Relaxed structures: Hf3TaSiGe

The Si and Ge atoms of Hf3TaSiGe were arranged in different patterns on the sites that they share. All patterns used one cell of 12 atoms with 4 of these sites, and the atoms and the lattice relaxed.

Hf3TaSiGe (C2), relaxed in r2SCAN:
{"group": "C2", "cell": {"a": 5.212, "b": 9.211, "c": 5.216, "beta": 119.91}, "sites": [["Ge", "2b", 0, 0.9052, 0.5], ["Hf", "2a", 0, 0.001, 0], ["Hf", "4c", 0.1583, 0.6563, 0.3173], ["Si", "2b", 0, 0.4046, 0.5], ["Ta", "2a", 0, 0.3122, 0]]}

Hf3TaSiGe (C2), relaxed in PBEsol:
{"group": "C2", "cell": {"a": 5.185, "b": 9.152, "c": 5.182, "beta": 119.95}, "sites": [["Ge", "2b", 0, 0.905, 0.5], ["Hf", "2a", 0, 0.0014, 0], ["Hf", "4c", 0.1583, 0.6562, 0.3173], ["Si", "2b", 0, 0.4045, 0.5], ["Ta", "2a", 0, 0.3123, 0]]}

Hf3TaSiGe (Ama2), relaxed in PBEsol:
{"group": "Ama2", "cell": {"a": 8.979, "b": 5.186, "c": 9.153}, "sites": [["Ge", "4a", 0, 0, 0.1548], ["Hf", "4b", 0.25, 0.2465, 0.7514], ["Hf", "8c", 0.0913, 0.25, 0.4061], ["Si", "4a", 0, 0, 0.6545], ["Ta", "4b", 0.25, 0.2562, 0.0622]]}

Hf3TaSiGe (Aem2), relaxed in PBEsol:
{"group": "Aem2", "cell": {"a": 8.982, "b": 5.186, "c": 9.151}, "sites": [["Ge", "4b", 0.5, 0, 0.1547], ["Hf", "4c", 0.0901, 0.25, 0.4063], ["Hf", "4c", 0.2473, 0.25, 0.7513], ["Hf", "4c", 0.4073, 0.25, 0.406], ["Si", "4a", 0, 0, 0.1546], ["Ta", "4c", 0.2462, 0.25, 0.0622]]}
